Ba2ZrGeO6 (Amm2)

This crystal was modelled from Pb2ZrSnO6 (Amm2; itself made from PbZrO3 by substitution) by replacing Sn by Ge, then replacing Pb by Ba.

Method
Our DFT code relaxed the cell in PBEsol, with our DFT code's soft PAW datasets, plane waves to 420 eV, Gaussian smearing of 0.02 eV. That geometry also served for the hybrid PBE0@PBE (GPAW). A copy was also relaxed with the machine-learned potential MACE-MPA-0.

Computing times, on virtual CPUs of a shared Intel Xeon (Granite Rapids) server
Method | k-points | One run
PBEsol (our DFT code) | 4×6×6 | 38 s on 1 CPU
r2SCAN+rVV10 (our DFT code) | 4×6×6 | 75 s on 1 CPU
PBE0@PBE (GPAW) | 2×4×4 | not given
MACE-MPA-0 | n/a | under 1 s on 1 CPU
One run is the wall time to compute the 10-atom cell from scratch, at fixed geometry with those k-points, plus any analysis of its bands, orbitals and charges, which differs between methods.

Structure
The crystal is orthorhombic (Amm2). Its primitive cell in fractional coordinates:
a, b, c = 7.831, 4.159, 4.159 Å; α, β, γ = 89.75°, 90°, 90°
O 0 0.024 0.5235
O 0 0.5235 0.024
O 0.7318 0.5349 0.5349
O 0.5 0.0442 0.5242
O 0.5 0.5242 0.0442
O 0.2682 0.5349 0.5349
Zr 0 0.5207 0.5207
Ge 0.5 0.4836 0.4836
Ba 0.7369 0.012 0.012
Ba 0.2631 0.012 0.012

Stability
At 0 K, PBEsol finds no imaginary vibration at the zone centre, though MACE-MPA-0 finds it unstable, with imaginary vibration in a supercell of 40 atoms (down to 38i cm⁻¹).

Properties
Property | Method and value
Band gap (eV) | PBEsol gives 2.13, PBE0@PBE gives 4.56
Formation energy (eV/atom) | PBEsol gives −2.821, MACE-MPA-0 gives −2.819
Volume per atom (Å³) | PBEsol gives 13.54, MACE-MPA-0 gives 14.52
Bulk modulus (GPa) | PBEsol gives 125, MACE-MPA-0 gives 107
Harmonic-mean electron mass (m_e) | PBEsol gives 0.348
Harmonic-mean hole mass (m_e) | PBEsol gives 1.45

In PBEsol the gap is indirect; the valence edge is mainly O p; the conduction edge is mainly Ge s and O p.